Relaxed structures: AuPbBi

Biaxial strain was applied to AuPbBi in the (0001) plane. Positive strain is tensile. The atoms and the rest of the lattice relaxed, so that the only stress is the imposed one.

AuPbBi (P3m1), relaxed in r2SCAN (VASP):
{"group": "P3m1", "cell": {"a": 4.482, "c": 5.091}, "sites": [["Au", "1a", 0, 0, 0.9726], ["Bi", "1c", "2/3", "1/3", 0.7475], ["Pb", "1b", "1/3", "2/3", 0.2426]]}

AuPbBi (P3m1), relaxed in rSCAN (VASP):
{"group": "P3m1", "cell": {"a": 4.479, "c": 5.088}, "sites": [["Au", "1a", 0, 0, 0.9739], ["Bi", "1c", "2/3", "1/3", 0.7469], ["Pb", "1b", "1/3", "2/3", 0.2419]]}

AuPbBi (P3m1), relaxed in MS0 (VASP):
{"group": "P3m1", "cell": {"a": 4.376, "c": 5.096}, "sites": [["Au", "1a", 0, 0, 0.9771], ["Bi", "1c", "2/3", "1/3", 0.7383], ["Pb", "1b", "1/3", "2/3", 0.2473]]}

AuPbBi (P3m1), -1% biaxial strain in the (0001) plane, relaxed in r2SCAN (VASP):
{"group": "P3m1", "cell": {"a": 4.436, "c": 5.149}, "sites": [["Au", "1a", 0, 0, 0.9748], ["Bi", "1c", "2/3", "1/3", 0.7427], ["Pb", "1b", "1/3", "2/3", 0.2452]]}

AuPbBi (P3m1), -1% biaxial strain in the (0001) plane, relaxed in PBEsol (Quantum ESPRESSO):
{"group": "P3m1", "cell": {"a": 4.345, "c": 5.114}, "sites": [["Au", "1a", 0, 0, 0.979], ["Bi", "1c", "2/3", "1/3", 0.7265], ["Pb", "1b", "1/3", "2/3", 0.2572]]}

AuPbBi (P3m1), -1% biaxial strain in the (0001) plane, relaxed in MS0 (VASP):
{"group": "P3m1", "cell": {"a": 4.333, "c": 5.147}, "sites": [["Au", "1a", 0, 0, 0.9784], ["Bi", "1c", "2/3", "1/3", 0.7334], ["Pb", "1b", "1/3", "2/3", 0.2509]]}

AuPbBi (P3m1), +1% biaxial strain in the (0001) plane, relaxed in r2SCAN (VASP):
{"group": "P3m1", "cell": {"a": 4.526, "c": 5.039}, "sites": [["Au", "1a", 0, 0, 0.9701], ["Bi", "1c", "2/3", "1/3", 0.7536], ["Pb", "1b", "1/3", "2/3", 0.239]]}

AuPbBi (P3m1), +1% biaxial strain in the (0001) plane, relaxed in PBEsol (Quantum ESPRESSO):
{"group": "P3m1", "cell": {"a": 4.433, "c": 4.988}, "sites": [["Au", "1a", 0, 0, 0.9751], ["Bi", "1c", "2/3", "1/3", 0.737], ["Pb", "1b", "1/3", "2/3", 0.2506]]}

AuPbBi (P3m1), +1% biaxial strain in the (0001) plane, relaxed in MS0 (VASP):
{"group": "P3m1", "cell": {"a": 4.42, "c": 5.046}, "sites": [["Au", "1a", 0, 0, 0.975], ["Bi", "1c", "2/3", "1/3", 0.7434], ["Pb", "1b", "1/3", "2/3", 0.2442]]}

AuPbBi (P3m1), +2% biaxial strain in the (0001) plane, relaxed in r2SCAN (VASP):
{"group": "P3m1", "cell": {"a": 4.571, "c": 4.973}, "sites": [["Au", "1a", 0, 0, 0.9673], ["Bi", "1c", "2/3", "1/3", 0.7583], ["Pb", "1b", "1/3", "2/3", 0.2371]]}

AuPbBi (P3m1), +2% biaxial strain in the (0001) plane, relaxed in PBEsol (Quantum ESPRESSO):
{"group": "P3m1", "cell": {"a": 4.477, "c": 4.928}, "sites": [["Au", "1a", 0, 0, 0.9729], ["Bi", "1c", "2/3", "1/3", 0.7413], ["Pb", "1b", "1/3", "2/3", 0.2485]]}

AuPbBi (P3m1), +2% biaxial strain in the (0001) plane, relaxed in rSCAN (VASP):
{"group": "P3m1", "cell": {"a": 4.569, "c": 4.969}, "sites": [["Au", "1a", 0, 0, 0.9686], ["Bi", "1c", "2/3", "1/3", 0.7574], ["Pb", "1b", "1/3", "2/3", 0.2366]]}

AuPbBi (P3m1), +2% biaxial strain in the (0001) plane, relaxed in MS0 (VASP):
{"group": "P3m1", "cell": {"a": 4.464, "c": 4.993}, "sites": [["Au", "1a", 0, 0, 0.9729], ["Bi", "1c", "2/3", "1/3", 0.7475], ["Pb", "1b", "1/3", "2/3", 0.2423]]}

AuPbBi (P3m1), +2% biaxial strain in the (0001) plane, other dimensions held, relaxed in r2SCAN (VASP):
{"group": "P3m1", "cell": {"a": 4.571, "c": 5.092}, "sites": [["Au", "1a", 0, 0, 0.9683], ["Bi", "1c", "2/3", "1/3", 0.7622], ["Pb", "1b", "1/3", "2/3", 0.2321]]}

AuPbBi (P3m1), +2% biaxial strain in the (0001) plane, other dimensions held, relaxed in PBEsol (Quantum ESPRESSO):
{"group": "P3m1", "cell": {"a": 4.477, "c": 5.05}, "sites": [["Au", "1a", 0, 0, 0.9731], ["Bi", "1c", "2/3", "1/3", 0.7453], ["Pb", "1b", "1/3", "2/3", 0.2443]]}

AuPbBi (P3m1), +2% biaxial strain in the (0001) plane, other dimensions held, relaxed in MS0 (VASP):
{"group": "P3m1", "cell": {"a": 4.464, "c": 5.096}, "sites": [["Au", "1a", 0, 0, 0.9732], ["Bi", "1c", "2/3", "1/3", 0.7509], ["Pb", "1b", "1/3", "2/3", 0.2386]]}
